Relaxed structures: V2TiMoS8

In V2TiMoS8, one V atom in 4 (site 2 of 2) was replaced by Cd or Pb. All runs used one cell of 24 atoms, in which the atoms and the lattice relaxed.

V2TiMoS8 (Pmm2), spin-polarized, relaxed in r2SCAN+rVV10:
{"group": "Pmm2", "cell": {"a": 3.208, "b": 12.063, "c": 5.591}, "sites": [["Mo", "1c", 0.5, 0, 0.1643], ["S", "2g", 0, 0.1245, 0.3381], ["S", "2g", 0, 0.3781, 0.6742], ["S", "2h", 0.5, 0.1233, 0.8267], ["S", "2h", 0.5, 0.3742, 0.1616], ["Ti", "1b", 0, 0.5, 0.3265], ["V", "1a", 0, 0, 0.6704], ["V", "1d", 0.5, 0.5, 0.8375]]}

Cd substituting for V (site 2 of 2) in V2TiMoS8 (Pmm2), 1 in 4, spin-polarized, relaxed in r2SCAN+D3(BJ):
{"group": "Amm2", "cell": {"a": 12.022, "b": 6.524, "c": 11.396}, "sites": [["Cd", "2a", 0, 0, 0.1662], ["Mo", "4d", 0, 0.2419, 0.4182], ["S", "4c", 0.1225, 0, 0.8302], ["S", "4c", 0.1333, 0, 0.3456], ["S", "4c", 0.3783, 0, 0.1637], ["S", "4c", 0.3788, 0, 0.6637], ["S", "8f", 0.13, 0.2262, 0.5782], ["S", "8f", 0.3759, 0.2497, 0.92], ["Ti", "2b", 0.5, 0, 0.3365], ["Ti", "2b", 0.5, 0, 0.8365], ["V", "2a", 0, 0, 0.6594], ["V", "4e", 0.5, 0.2498, 0.0829]]}

Cd substituting for V (site 2 of 2) in V2TiMoS8 (Pmm2), 1 in 4, spin-polarized, relaxed in rVV10:
{"group": "Amm2", "cell": {"a": 12.061, "b": 6.606, "c": 11.556}, "sites": [["Cd", "2a", 0, 0, 0.1634], ["Mo", "4d", 0, 0.2408, 0.4178], ["S", "4c", 0.1238, 0, 0.831], ["S", "4c", 0.1344, 0, 0.3441], ["S", "4c", 0.3773, 0, 0.1642], ["S", "4c", 0.3778, 0, 0.6644], ["S", "8f", 0.1319, 0.2242, 0.5777], ["S", "8f", 0.3749, 0.2498, 0.9206], ["Ti", "2b", 0.5, 0, 0.3366], ["Ti", "2b", 0.5, 0, 0.8367], ["V", "2a", 0, 0, 0.6604], ["V", "4e", 0.5, 0.2499, 0.0833]]}

Cd substituting for V (site 2 of 2) in V2TiMoS8 (Pmm2), 1 in 4, spin-polarized, relaxed in r2SCAN+rVV10:
{"group": "Amm2", "cell": {"a": 12.105, "b": 6.533, "c": 11.413}, "sites": [["Cd", "2a", 0, 0, 0.1659], ["Mo", "4d", 0, 0.2417, 0.4181], ["S", "4c", 0.1218, 0, 0.8303], ["S", "4c", 0.1326, 0, 0.3454], ["S", "4c", 0.379, 0, 0.1638], ["S", "4c", 0.3794, 0, 0.6638], ["S", "8f", 0.1293, 0.2261, 0.5781], ["S", "8f", 0.3765, 0.2498, 0.9201], ["Ti", "2b", 0.5, 0, 0.3366], ["Ti", "2b", 0.5, 0, 0.8365], ["V", "2a", 0, 0, 0.6594], ["V", "4e", 0.5, 0.2499, 0.083]]}

Cd substituting for V (site 2 of 2) in V2TiMoS8 (Pmm2), 1 in 4, spin-polarized, relaxed in HSE06+D3(BJ):
{"group": "Amm2", "cell": {"a": 11.703, "b": 6.449, "c": 11.203}, "sites": [["Cd", "2a", 0, 0, 0.161], ["Mo", "4d", 0, 0.2381, 0.42], ["S", "4c", 0.1252, 0, 0.8355], ["S", "4c", 0.1351, 0, 0.3436], ["S", "4c", 0.3751, 0, 0.1623], ["S", "4c", 0.3755, 0, 0.663], ["S", "8f", 0.1343, 0.223, 0.5788], ["S", "8f", 0.3738, 0.25, 0.919], ["Ti", "2b", 0.5, 0, 0.3339], ["Ti", "2b", 0.5, 0, 0.834], ["V", "2a", 0, 0, 0.6643], ["V", "4e", 0.5, 0.2495, 0.5833]]}

Pb substituting for V (site 2 of 2) in V2TiMoS8 (Pmm2), 1 in 4, spin-polarized, relaxed in r2SCAN+D3(BJ):
{"group": "Amm2", "cell": {"a": 11.846, "b": 6.587, "c": 11.624}, "sites": [["Mo", "4d", 0, 0.2376, 0.4197], ["Pb", "2a", 0, 0, 0.1681], ["S", "4c", 0.1218, 0, 0.831], ["S", "4c", 0.1351, 0, 0.3493], ["S", "4c", 0.3776, 0, 0.1637], ["S", "4c", 0.3782, 0, 0.6639], ["S", "8f", 0.1326, 0.2252, 0.5752], ["S", "8f", 0.3756, 0.2497, 0.9199], ["Ti", "2b", 0.5, 0, 0.3359], ["Ti", "2b", 0.5, 0, 0.836], ["V", "2a", 0, 0, 0.6584], ["V", "4e", 0.5, 0.25, 0.0828]]}

Pb substituting for V (site 2 of 2) in V2TiMoS8 (Pmm2), 1 in 4, spin-polarized, relaxed in rVV10:
{"group": "Amm2", "cell": {"a": 11.923, "b": 6.692, "c": 11.763}, "sites": [["Mo", "4d", 0, 0.2375, 0.4191], ["Pb", "2a", 0, 0, 0.1651], ["S", "4c", 0.1227, 0, 0.8304], ["S", "4c", 0.1363, 0, 0.3491], ["S", "4c", 0.3768, 0, 0.1643], ["S", "4c", 0.3777, 0, 0.6647], ["S", "8f", 0.1342, 0.2196, 0.5751], ["S", "8f", 0.375, 0.2497, 0.9207], ["Ti", "2b", 0.5, 0, 0.3365], ["Ti", "2b", 0.5, 0, 0.8366], ["V", "2a", 0, 0, 0.6571], ["V", "4e", 0.5, 0.2499, 0.0833]]}

Pb substituting for V (site 2 of 2) in V2TiMoS8 (Pmm2), 1 in 4, spin-polarized, relaxed in r2SCAN+rVV10:
{"group": "Amm2", "cell": {"a": 11.925, "b": 6.592, "c": 11.64}, "sites": [["Mo", "4d", 0, 0.2379, 0.4197], ["Pb", "2a", 0, 0, 0.168], ["S", "4c", 0.1214, 0, 0.8311], ["S", "4c", 0.1343, 0, 0.3494], ["S", "4c", 0.3782, 0, 0.1638], ["S", "4c", 0.3788, 0, 0.6639], ["S", "8f", 0.1319, 0.2253, 0.575], ["S", "8f", 0.3761, 0.2497, 0.92], ["Ti", "2b", 0.5, 0, 0.336], ["Ti", "2b", 0.5, 0, 0.836], ["V", "2a", 0, 0, 0.6585], ["V", "4e", 0.5, 0.2499, 0.0829]]}

Pb substituting for V (site 2 of 2) in V2TiMoS8 (Pmm2), 1 in 4, spin-polarized, relaxed in HSE06+D3(BJ):
{"group": "Amm2", "cell": {"a": 11.513, "b": 6.496, "c": 11.412}, "sites": [["Mo", "4d", 0, 0.2376, 0.4203], ["Pb", "2a", 0, 0, 0.1656], ["S", "4c", 0.1252, 0, 0.8337], ["S", "4c", 0.1384, 0, 0.3492], ["S", "4c", 0.3744, 0, 0.163], ["S", "4c", 0.375, 0, 0.6633], ["S", "8f", 0.1365, 0.2277, 0.5764], ["S", "8f", 0.3727, 0.2497, 0.9188], ["Ti", "2b", 0.5, 0, 0.3348], ["Ti", "2b", 0.5, 0, 0.8347], ["V", "2a", 0, 0, 0.6602], ["V", "4e", 0.5, 0.2498, 0.5824]]}
